Relaxed structures: CoFe

In CoFe, one Fe atom in 16 was replaced by Mo, Sb or Au. All runs used one cell of 32 atoms, in which the atoms and the lattice relaxed.

Mo substituting for Fe in CoFe (Pm-3m), 1 in 16, spin-polarized, relaxed in PBEsol:
{"group": "Fm-3m", "cell": {"a": 11.254}, "sites": [["Co", "32f", 0.1249, 0.1249, 0.3751], ["Co", "32f", 0.1272, 0.1272, 0.1272], ["Fe", "4b", 0, 0, 0.5], ["Fe", "8c", 0.25, 0.25, 0.25], ["Fe", "24d", 0, 0.25, 0.25], ["Fe", "24e", 0, 0, 0.2512], ["Mo", "4a", 0, 0, 0]]}

Mo substituting for Fe in CoFe (Pm-3m), 1 in 16, spin-polarized, relaxed in r2SCAN:
{"group": "Fm-3m", "cell": {"a": 11.397}, "sites": [["Co", "32f", 0.1249, 0.1249, 0.3751], ["Co", "32f", 0.1269, 0.1269, 0.1269], ["Fe", "4b", 0, 0, 0.5], ["Fe", "8c", 0.25, 0.25, 0.25], ["Fe", "24d", 0, 0.25, 0.25], ["Fe", "24e", 0, 0, 0.2516], ["Mo", "4a", 0, 0, 0]]}

Sb substituting for Fe in CoFe (Pm-3m), 1 in 16, spin-polarized, relaxed in PBEsol:
{"group": "Fm-3m", "cell": {"a": 11.281}, "sites": [["Co", "32f", 0.1252, 0.1252, 0.3748], ["Co", "32f", 0.1288, 0.1288, 0.1288], ["Fe", "4b", 0, 0, 0.5], ["Fe", "8c", 0.25, 0.25, 0.25], ["Fe", "24d", 0, 0.25, 0.25], ["Fe", "24e", 0, 0, 0.2543], ["Sb", "4a", 0, 0, 0]]}

Sb substituting for Fe in CoFe (Pm-3m), 1 in 16, spin-polarized, relaxed in r2SCAN:
{"group": "Fm-3m", "cell": {"a": 11.44}, "sites": [["Co", "32f", 0.1248, 0.1248, 0.3752], ["Co", "32f", 0.1287, 0.1287, 0.1287], ["Fe", "4b", 0, 0, 0.5], ["Fe", "8c", 0.25, 0.25, 0.25], ["Fe", "24d", 0, 0.25, 0.25], ["Fe", "24e", 0, 0, 0.2529], ["Sb", "4a", 0, 0, 0]]}

Au substituting for Fe in CoFe (Pm-3m), 1 in 16, spin-polarized, relaxed in PBEsol:
{"group": "Fm-3m", "cell": {"a": 11.27}, "sites": [["Au", "4a", 0, 0, 0], ["Co", "32f", 0.124, 0.124, 0.376], ["Co", "32f", 0.1305, 0.1305, 0.1305], ["Fe", "4b", 0, 0, 0.5], ["Fe", "8c", 0.25, 0.25, 0.25], ["Fe", "24d", 0, 0.25, 0.25], ["Fe", "24e", 0, 0, 0.2482]]}

Au substituting for Fe in CoFe (Pm-3m), 1 in 16, spin-polarized, relaxed in r2SCAN:
{"group": "Fm-3m", "cell": {"a": 11.397}, "sites": [["Au", "4a", 0, 0, 0], ["Co", "32f", 0.1241, 0.1241, 0.3759], ["Co", "32f", 0.1302, 0.1302, 0.1302], ["Fe", "4b", 0, 0, 0.5], ["Fe", "8c", 0.25, 0.25, 0.25], ["Fe", "24d", 0, 0.25, 0.25], ["Fe", "24e", 0, 0, 0.2482]]}
